Relaxed structures: Ca3Sc3ZnS8

In Ca3Sc3ZnS8, one S atom in 16 (6-fold site) was replaced by N, P or Te. All runs used one cell of 30 atoms, in which the atoms and the lattice relaxed.

Ca3Sc3ZnS8 (R-3m), relaxed in r2SCAN:
{"group": "R-3m", "cell": {"a": 7.533, "c": 19.166}, "sites": [["Ca", "9d", 0, 0.5, 0.5], ["S", "6c", 0, 0, 0.2566], ["S", "18h", 0.0016, 0.5008, 0.7409], ["Sc", "9e", 0, 0.5, 0], ["Zn", "3a", 0, 0, 0]]}

Ca3Sc3ZnS8 (R-3m), relaxed in PBEsol:
{"group": "R-3m", "cell": {"a": 7.445, "c": 18.978}, "sites": [["Ca", "9d", 0, 0.5, 0.5], ["S", "6c", 0, 0, 0.2566], ["S", "18h", 0.0007, 0.5004, 0.7412], ["Sc", "9e", 0, 0.5, 0], ["Zn", "3a", 0, 0, 0]]}

N substituting for S (6-fold site) in Ca3Sc3ZnS8 (R-3m), 1 in 16, relaxed in r2SCAN:
{"group": "R3m", "cell": {"a": 7.475, "c": 38.023}, "sites": [["Ca", "9b", 0.0048, 0.5024, 0.7512], ["Ca", "9b", 0.1723, 0.3446, 0.581], ["N", "3a", 0, 0, 0.8647], ["S", "3a", 0, 0, 0.1307], ["S", "3a", 0, 0, 0.3718], ["S", "3a", 0, 0, 0.6264], ["S", "9b", 0.0004, 0.5002, 0.8712], ["S", "9b", 0.0021, 0.5011, 0.1299], ["S", "9b", 0.0024, 0.5012, 0.6286], ["S", "9b", 0.167, 0.334, 0.7036], ["Sc", "9b", 0.0349, 0.5175, 0.5034], ["Sc", "9b", 0.1673, 0.3345, 0.3325], ["Zn", "3a", 0, 0, 0], ["Zn", "3a", 0, 0, 0.5019]]}

N substituting for S (6-fold site) in Ca3Sc3ZnS8 (R-3m), 1 in 16, relaxed in PBEsol:
{"group": "R3m", "cell": {"a": 7.392, "c": 37.625}, "sites": [["Ca", "9b", 0.012, 0.506, 0.7525], ["Ca", "9b", 0.1691, 0.3381, 0.5822], ["N", "3a", 0, 0, 0.1349], ["S", "3a", 0, 0, 0.3738], ["S", "3a", 0, 0, 0.6282], ["S", "3a", 0, 0, 0.869], ["S", "9b", 0.1669, 0.3337, 0.9629], ["S", "9b", 0.1674, 0.3348, 0.7048], ["S", "9b", 0.1675, 0.3351, 0.2035], ["S", "9b", 0.1678, 0.3356, 0.462], ["Sc", "9b", 0.0013, 0.5006, 0.0009], ["Sc", "9b", 0.1838, 0.3675, 0.8299], ["Zn", "3a", 0, 0, 0.498], ["Zn", "3a", 0, 0, 0]]}

P substituting for S (6-fold site) in Ca3Sc3ZnS8 (R-3m), 1 in 16, relaxed in r2SCAN:
{"group": "R3m", "cell": {"a": 7.552, "c": 38.489}, "sites": [["Ca", "9b", 0.0003, 0.5001, 0.7503], ["Ca", "9b", 0.1671, 0.3342, 0.5829], ["P", "3a", 0, 0, 0.8712], ["S", "3a", 0, 0, 0.1283], ["S", "3a", 0, 0, 0.3718], ["S", "3a", 0, 0, 0.6285], ["S", "9b", 0.001, 0.5005, 0.6302], ["S", "9b", 0.0029, 0.5015, 0.1291], ["S", "9b", 0.1676, 0.3351, 0.7037], ["S", "9b", 0.1679, 0.3357, 0.2033], ["Sc", "9b", 0, 0.5, 0.0001], ["Sc", "9b", 0.0058, 0.5029, 0.5005], ["Zn", "3a", 0, 0, 0.5001], ["Zn", "3a", 0, 0, 0.9997]]}

P substituting for S (6-fold site) in Ca3Sc3ZnS8 (R-3m), 1 in 16, relaxed in PBEsol:
{"group": "R3m", "cell": {"a": 7.466, "c": 38.097}, "sites": [["Ca", "9b", 0.0002, 0.5001, 0.7503], ["Ca", "9b", 0.1669, 0.3338, 0.5829], ["P", "3a", 0, 0, 0.8714], ["S", "3a", 0, 0, 0.1283], ["S", "3a", 0, 0, 0.3718], ["S", "3a", 0, 0, 0.6286], ["S", "9b", 0.0003, 0.5001, 0.6301], ["S", "9b", 0.0019, 0.5009, 0.129], ["S", "9b", 0.1671, 0.3341, 0.7038], ["S", "9b", 0.1675, 0.3349, 0.2034], ["Sc", "9b", 0.0001, 0.5, 0.0001], ["Sc", "9b", 0.0049, 0.5024, 0.5004], ["Zn", "3a", 0, 0, 0.5001], ["Zn", "3a", 0, 0, 0.9998]]}

Te substituting for S (6-fold site) in Ca3Sc3ZnS8 (R-3m), 1 in 16, relaxed in r2SCAN:
{"group": "R3m", "cell": {"a": 7.599, "c": 38.804}, "sites": [["Ca", "9b", 0.0026, 0.5013, 0.2507], ["Ca", "9b", 0.1729, 0.3458, 0.0806], ["S", "3a", 0, 0, 0.3694], ["S", "3a", 0, 0, 0.6282], ["S", "3a", 0, 0, 0.8743], ["S", "9b", 0.0029, 0.5015, 0.6296], ["S", "9b", 0.0033, 0.5017, 0.1307], ["S", "9b", 0.1672, 0.3344, 0.7027], ["S", "9b", 0.1685, 0.337, 0.2046], ["Sc", "9b", 0.0137, 0.5069, 0.5024], ["Sc", "9b", 0.1676, 0.3352, 0.3322], ["Te", "3a", 0, 0, 0.1274], ["Zn", "3a", 0, 0, 0.5006], ["Zn", "3a", 0, 0, 0.9997]]}

Te substituting for S (6-fold site) in Ca3Sc3ZnS8 (R-3m), 1 in 16, relaxed in PBEsol:
{"group": "R3m", "cell": {"a": 7.511, "c": 38.4}, "sites": [["Ca", "9b", 0.0028, 0.5014, 0.2507], ["Ca", "9b", 0.1731, 0.3462, 0.0806], ["S", "3a", 0, 0, 0.3692], ["S", "3a", 0, 0, 0.6282], ["S", "3a", 0, 0, 0.8745], ["S", "9b", 0.002, 0.501, 0.6294], ["S", "9b", 0.0028, 0.5014, 0.1306], ["S", "9b", 0.1668, 0.3336, 0.7028], ["S", "9b", 0.1679, 0.3359, 0.2047], ["Sc", "9b", 0.0143, 0.5072, 0.5025], ["Sc", "9b", 0.1676, 0.3353, 0.3322], ["Te", "3a", 0, 0, 0.1274], ["Zn", "3a", 0, 0, 0.5007], ["Zn", "3a", 0, 0, 0.9997]]}
